Relaxed structures: KLiZnTe2

In KLiZnTe2, a fraction x of the Li atoms was replaced by Na. Every composition used one cell of 10 atoms with 2 of these sites, and the atoms and the lattice relaxed.

KLiZnTe2 (I-4m2), relaxed in PBEsol+D3 (GPAW):
{"group": "I-4m2", "cell": {"a": 4.309, "c": 14.417}, "sites": [["K", "2a", 0, 0, 0], ["Li", "2d", 0, 0.5, 0.75], ["Te", "4e", 0, 0, 0.3613], ["Zn", "2c", 0, 0.5, 0.25]]}

K2NaLiZn2Te4 (C222), relaxed in PBEsol (our DFT code):
{"group": "C222", "cell": {"a": 6.276, "b": 14.73, "c": 6.269}, "sites": [["K", "4k", 0.25, 0.25, 0.7462], ["Li", "2a", 0, 0, 0], ["Na", "2c", 0, 0.5, 0.5], ["Te", "8l", 0.2381, 0.112, 0.238], ["Zn", "2b", 0, 0.5, 0], ["Zn", "2d", 0, 0, 0.5]]}

K2NaLiZn2Te4 (C222), relaxed in PBEsol+D3 (GPAW):
{"group": "C222", "cell": {"a": 6.237, "b": 14.455, "c": 6.231}, "sites": [["K", "4k", 0.25, 0.25, 0.7468], ["Li", "2a", 0, 0, 0], ["Na", "2c", 0, 0.5, 0.5], ["Te", "8l", 0.2386, 0.1132, 0.2386], ["Zn", "2b", 0, 0.5, 0], ["Zn", "2d", 0, 0, 0.5]]}

K2NaLiZn2Te4 (C222), relaxed in r2SCAN+D3(BJ)-ATM (our DFT code):
{"group": "C222", "cell": {"a": 6.286, "b": 14.847, "c": 6.281}, "sites": [["K", "4k", 0.25, 0.25, 0.7467], ["Li", "2a", 0, 0, 0], ["Na", "2c", 0, 0.5, 0.5], ["Te", "8l", 0.2389, 0.1111, 0.2388], ["Zn", "2b", 0, 0.5, 0], ["Zn", "2d", 0, 0, 0.5]]}

KNaZnTe2 (I-4m2), relaxed in r2SCAN (our DFT code):
{"group": "I-4m2", "cell": {"a": 4.568, "c": 15.113}, "sites": [["K", "2a", 0, 0, 0], ["Na", "2d", 0, 0.5, 0.75], ["Te", "4e", 0, 0, 0.3626], ["Zn", "2c", 0, 0.5, 0.25]]}

KNaZnTe2 (I-4m2), relaxed in PBEsol (our DFT code):
{"group": "I-4m2", "cell": {"a": 4.527, "c": 14.815}, "sites": [["K", "2a", 0, 0, 0], ["Na", "2d", 0, 0.5, 0.75], ["Te", "4e", 0, 0, 0.3653], ["Zn", "2c", 0, 0.5, 0.25]]}

KNaZnTe2 (I-4m2), relaxed in r2SCAN+D3(BJ)-ATM (our DFT code):
{"group": "I-4m2", "cell": {"a": 4.529, "c": 14.964}, "sites": [["K", "2a", 0, 0, 0], ["Na", "2d", 0, 0.5, 0.75], ["Te", "4e", 0, 0, 0.364], ["Zn", "2c", 0, 0.5, 0.25]]}
